Computed properties of Ba2Ni3S5 (Cmmm)

This crystal was derived from Ba2Cu3O5 (Cmmm) by replacing O by S, then replacing Cu by Ni.

The geometry is from r2SCAN (our DFT code, 500 eV cutoff) under symmetry constraints. Single-point runs followed with LDA+SOC (VASP). Values from the hybrid HSE06 (our DFT code) and PBEsol (our DFT code) follow a separate relaxation.

Computing times, on virtual CPUs of a shared AMD EPYC server
Method | k-points | One run
r2SCAN (our DFT code) | 8×7×7 | 3 min on 2 CPUs
PBEsol (our DFT code) | 8×7×7 | 2.9 min on 1 CPU
LDA+SOC (VASP) | 8×7×7 | not given
r2SCAN (our DFT code, second run) | 8×7×7 | 3.3 min on 2 CPUs
HSE06 (our DFT code) | 8×7×7 | 1.9 min on 16 CPUs
PBEsol+DMFT (w2dynamics) | 8×8×8 | not given
One run is the wall time to compute the 10-atom cell from scratch, at fixed geometry with those k-points, plus any analysis of its bands, orbitals and charges, which differs between methods. DMFT's k-points and times are for primitive cells, which can have fewer atoms, and one run covers its bands and all the iterations of its loop.

A machine-learned potential finds that this structure, once disturbed, distorts and gains at least 13 meV per atom. r2SCAN tends to overstate a metal's moments. The formation energy's elemental references include the S8 molecule. HSE06 tends to make a metal's bands too wide and its moments too large, so a GGA is often nearer to measurement. The density of states is a broadened average over interpolated bands, and can be 20% or more from the value at the Fermi level itself. The spins were started parallel, and another order may lie lower.

The crystal is orthorhombic (Cmmm). Its primitive cell in POSCAR format:
Ba2Ni3S5
1.0
0 0 -4.3855
0.8604 -4.3937 0
-11.3206 -4.4981 0
S Ni Ba
5 3 2
Direct
0.5 0 0
0.5 0.7885 0.4231
0.5 0.2115 0.5769
0.5 0.6039 0.7923
0.5 0.3961 0.2077
0.5 0.5 0
0.5 0.6972 0.6055
0.5 0.3028 0.3945
0 0.8973 0.2054
0 0.1027 0.7946

Property | r2SCAN | HSE06 | PBEsol | LDA+SOC
Formation energy (eV/atom) | −1.062 | −1.107 | −0.927 | n/a
Spin moment per atom (μB) | 0.31 | 0.31 | 0.08 | 0.05
Volume per atom (Å³) | 23.51 | 23.80 | 21.95 | n/a
Density of states at E_F (states/eV per atom) | 0.35 | 0.17 | 0.88 | 1.04
Highest phonon at Γ (cm⁻¹) | 377 | n/a | 411 | n/a

It has no band gap in r2SCAN, and the states at the Fermi level are mainly Ni d and S p. It has none in HSE06 either. Dynamical mean-field theory (PBEsol+DMFT in w2dynamics; U = 8.5 eV and J = 0.93 eV on Ni d; a static U of 3 eV on S p) describes the paramagnet at 600 K. Such results depend on U and J, and some true Mott insulators stay metals. The paramagnet is a metal whose carriers scatter off the localised d electrons of Ni, so no mass enhancement is given. It has unscreened d moments of up to 1.0 μB.

At 0 K, r2SCAN finds it unstable, with imaginary vibration at the zone centre (down to 59i cm⁻¹).